Relaxed structures: Ti3VC2P2

In Ti3VC2P2, one V atom in 4 was replaced by Nb or W. All runs used one cell of 32 atoms, in which the atoms and the lattice relaxed.

Ti3VC2P2 (P3m1), relaxed in r2SCAN+rVV10:
{"group": "P3m1", "cell": {"a": 3.147, "c": 11.274}, "sites": [["C", "1a", 0, 0, 0.1012], ["C", "1a", 0, 0, 0.5944], ["P", "1b", "1/3", "2/3", 0.3373], ["P", "1c", "2/3", "1/3", 0.8486], ["Ti", "1b", "1/3", "2/3", 0.698], ["Ti", "1b", "1/3", "2/3", 0.9999], ["Ti", "1c", "2/3", "1/3", 0.4911], ["V", "1c", "2/3", "1/3", 0.1964]]}

Ti3VC2P2 (P3m1), relaxed in HSE06:
{"group": "P3m1", "cell": {"a": 3.128, "c": 11.232}, "sites": [["C", "1a", 0, 0, 0.1014], ["C", "1a", 0, 0, 0.5945], ["P", "1b", "1/3", "2/3", 0.3366], ["P", "1c", "2/3", "1/3", 0.8488], ["Ti", "1b", "1/3", "2/3", 0.0004], ["Ti", "1b", "1/3", "2/3", 0.698], ["Ti", "1c", "2/3", "1/3", 0.4911], ["V", "1c", "2/3", "1/3", 0.196]]}

Nb substituting for V in Ti3VC2P2 (P3m1), 1 in 4, relaxed in r2SCAN:
{"group": "P3m1", "cell": {"a": 6.34, "c": 11.343}, "sites": [["C", "1c", "2/3", "1/3", 0.4037], ["C", "1c", "2/3", "1/3", 0.9001], ["C", "3d", 0.1663, 0.3326, 0.4049], ["C", "3d", 0.17, 0.34, 0.9026], ["Nb", "1a", 0, 0, 0.801], ["P", "1a", 0, 0, 0.152], ["P", "1b", "1/3", "2/3", 0.6617], ["P", "3d", 0.3455, 0.1728, 0.6587], ["P", "3d", 0.5002, 0.0005, 0.1526], ["Ti", "1a", 0, 0, 0.5089], ["Ti", "1b", "1/3", "2/3", 0.0026], ["Ti", "1b", "1/3", "2/3", 0.3015], ["Ti", "3d", 0.0004, 0.5002, 0.5063], ["Ti", "3d", 0.3329, 0.1664, 0.3018], ["Ti", "3d", 0.3359, 0.168, 0.0024], ["V", "3d", 0.0007, 0.5003, 0.8045]]}

Nb substituting for V in Ti3VC2P2 (P3m1), 1 in 4, relaxed in PBEsol:
{"group": "P3m1", "cell": {"a": 6.253, "c": 11.345}, "sites": [["C", "1c", "2/3", "1/3", 0.4039], ["C", "1c", "2/3", "1/3", 0.8995], ["C", "3d", 0.1662, 0.3324, 0.4049], ["C", "3d", 0.1701, 0.3403, 0.9024], ["Nb", "1a", 0, 0, 0.801], ["P", "1a", 0, 0, 0.152], ["P", "1b", "1/3", "2/3", 0.6615], ["P", "3d", 0.3465, 0.1732, 0.6585], ["P", "3d", 0.5004, 0.0007, 0.1526], ["Ti", "1a", 0, 0, 0.5089], ["Ti", "1b", "1/3", "2/3", 0.0027], ["Ti", "1b", "1/3", "2/3", 0.3023], ["Ti", "3d", 0.0006, 0.5003, 0.5059], ["Ti", "3d", 0.3329, 0.1664, 0.3028], ["Ti", "3d", 0.3356, 0.1678, 0.0017], ["V", "3d", 0.0008, 0.5004, 0.8049]]}

Nb substituting for V in Ti3VC2P2 (P3m1), 1 in 4, relaxed in r2SCAN+rVV10:
{"group": "P3m1", "cell": {"a": 6.326, "c": 11.329}, "sites": [["C", "1c", "2/3", "1/3", 0.4037], ["C", "1c", "2/3", "1/3", 0.9], ["C", "3d", 0.1663, 0.3326, 0.4048], ["C", "3d", 0.17, 0.3401, 0.9026], ["Nb", "1a", 0, 0, 0.8009], ["P", "1a", 0, 0, 0.152], ["P", "1b", "1/3", "2/3", 0.6617], ["P", "3d", 0.3456, 0.1728, 0.6587], ["P", "3d", 0.5003, 0.0006, 0.1526], ["Ti", "1a", 0, 0, 0.5091], ["Ti", "1b", "1/3", "2/3", 0.0028], ["Ti", "1b", "1/3", "2/3", 0.3014], ["Ti", "3d", 0.0005, 0.5002, 0.5064], ["Ti", "3d", 0.3328, 0.1664, 0.3018], ["Ti", "3d", 0.3359, 0.1679, 0.0024], ["V", "3d", 0.0008, 0.5004, 0.8045]]}

Nb substituting for V in Ti3VC2P2 (P3m1), 1 in 4, relaxed in HSE06:
{"group": "P3m1", "cell": {"a": 6.288, "c": 11.292}, "sites": [["C", "1c", "2/3", "1/3", 0.4035], ["C", "1c", "2/3", "1/3", 0.8999], ["C", "3d", 0.1663, 0.3326, 0.4047], ["C", "3d", 0.1701, 0.3402, 0.9027], ["Nb", "1a", 0, 0, 0.801], ["P", "1a", 0, 0, 0.1517], ["P", "1b", "1/3", "2/3", 0.6623], ["P", "3d", 0.3465, 0.1733, 0.6592], ["P", "3d", 0.5003, 0.0007, 0.1524], ["Ti", "1a", 0, 0, 0.5093], ["Ti", "1b", "1/3", "2/3", 0.0022], ["Ti", "1b", "1/3", "2/3", 0.3013], ["Ti", "3d", 0.0004, 0.5002, 0.5063], ["Ti", "3d", 0.3328, 0.1664, 0.3018], ["Ti", "3d", 0.3358, 0.1679, 0.0018], ["V", "3d", 0.001, 0.5005, 0.805]]}

W substituting for V in Ti3VC2P2 (P3m1), 1 in 4, relaxed in r2SCAN:
{"group": "P3m1", "cell": {"a": 6.324, "c": 11.309}, "sites": [["C", "1c", "2/3", "1/3", 0.4048], ["C", "1c", "2/3", "1/3", 0.9], ["C", "3d", 0.1664, 0.3327, 0.4051], ["C", "3d", 0.1684, 0.3368, 0.9008], ["P", "1a", 0, 0, 0.1517], ["P", "1b", "1/3", "2/3", 0.6626], ["P", "3d", 0.0001, 0.5, 0.1519], ["P", "3d", 0.3404, 0.1702, 0.6608], ["Ti", "1a", 0, 0, 0.5085], ["Ti", "1b", "1/3", "2/3", 0.0001], ["Ti", "1b", "1/3", "2/3", 0.3018], ["Ti", "3d", 0.001, 0.5005, 0.5075], ["Ti", "3d", 0.3332, 0.1666, 0.302], ["Ti", "3d", 0.3353, 0.1676, 0.0016], ["V", "3d", 0.5006, 0.0012, 0.8036], ["W", "1a", 0, 0, 0.8037]]}

W substituting for V in Ti3VC2P2 (P3m1), 1 in 4, relaxed in PBEsol:
{"group": "P3m1", "cell": {"a": 6.245, "c": 11.298}, "sites": [["C", "1c", "2/3", "1/3", 0.4047], ["C", "1c", "2/3", "1/3", 0.8996], ["C", "3d", 0.1664, 0.3327, 0.4051], ["C", "3d", 0.1688, 0.3375, 0.9007], ["P", "1a", 0, 0, 0.1516], ["P", "1b", "1/3", "2/3", 0.6623], ["P", "3d", 0.3416, 0.1708, 0.6603], ["P", "3d", 0.5001, 0.0002, 0.152], ["Ti", "1a", 0, 0, 0.5085], ["Ti", "1b", "1/3", "2/3", 0.0004], ["Ti", "1b", "1/3", "2/3", 0.3024], ["Ti", "3d", 0.0009, 0.5005, 0.5071], ["Ti", "3d", 0.3331, 0.1666, 0.3026], ["Ti", "3d", 0.3351, 0.1676, 0.0012], ["V", "3d", 0.5004, 0.0007, 0.8042], ["W", "1a", 0, 0, 0.8036]]}

W substituting for V in Ti3VC2P2 (P3m1), 1 in 4, relaxed in r2SCAN+rVV10:
{"group": "P3m1", "cell": {"a": 6.309, "c": 11.295}, "sites": [["C", "1c", "2/3", "1/3", 0.4047], ["C", "1c", "2/3", "1/3", 0.9], ["C", "3d", 0.1664, 0.3327, 0.405], ["C", "3d", 0.1685, 0.3369, 0.9008], ["P", "1a", 0, 0, 0.1516], ["P", "1b", "1/3", "2/3", 0.6626], ["P", "3d", 0.3405, 0.1703, 0.6607], ["P", "3d", 0.5, 0, 0.1519], ["Ti", "1a", 0, 0, 0.5086], ["Ti", "1b", "1/3", "2/3", 0.0003], ["Ti", "1b", "1/3", "2/3", 0.3018], ["Ti", "3d", 0.001, 0.5005, 0.5076], ["Ti", "3d", 0.3332, 0.1666, 0.3019], ["Ti", "3d", 0.3352, 0.1676, 0.0016], ["V", "3d", 0.5005, 0.001, 0.8036], ["W", "1a", 0, 0, 0.8036]]}

W substituting for V in Ti3VC2P2 (P3m1), 1 in 4, relaxed in HSE06:
{"group": "P3m1", "cell": {"a": 6.271, "c": 11.265}, "sites": [["C", "1c", "2/3", "1/3", 0.4045], ["C", "1c", "2/3", "1/3", 0.8998], ["C", "3d", 0.1663, 0.3327, 0.4048], ["C", "3d", 0.1689, 0.3377, 0.9011], ["P", "1a", 0, 0, 0.1513], ["P", "1b", "1/3", "2/3", 0.6633], ["P", "3d", 0.3417, 0.1708, 0.6611], ["P", "3d", 0.5002, 0.0003, 0.1519], ["Ti", "1a", 0, 0, 0.5086], ["Ti", "1b", "1/3", "2/3", 0.0002], ["Ti", "1b", "1/3", "2/3", 0.3018], ["Ti", "3d", 0.0009, 0.5005, 0.5073], ["Ti", "3d", 0.3331, 0.1666, 0.302], ["Ti", "3d", 0.3353, 0.1676, 0.001], ["V", "3d", 0.5002, 0.0005, 0.8041], ["W", "1a", 0, 0, 0.8035]]}
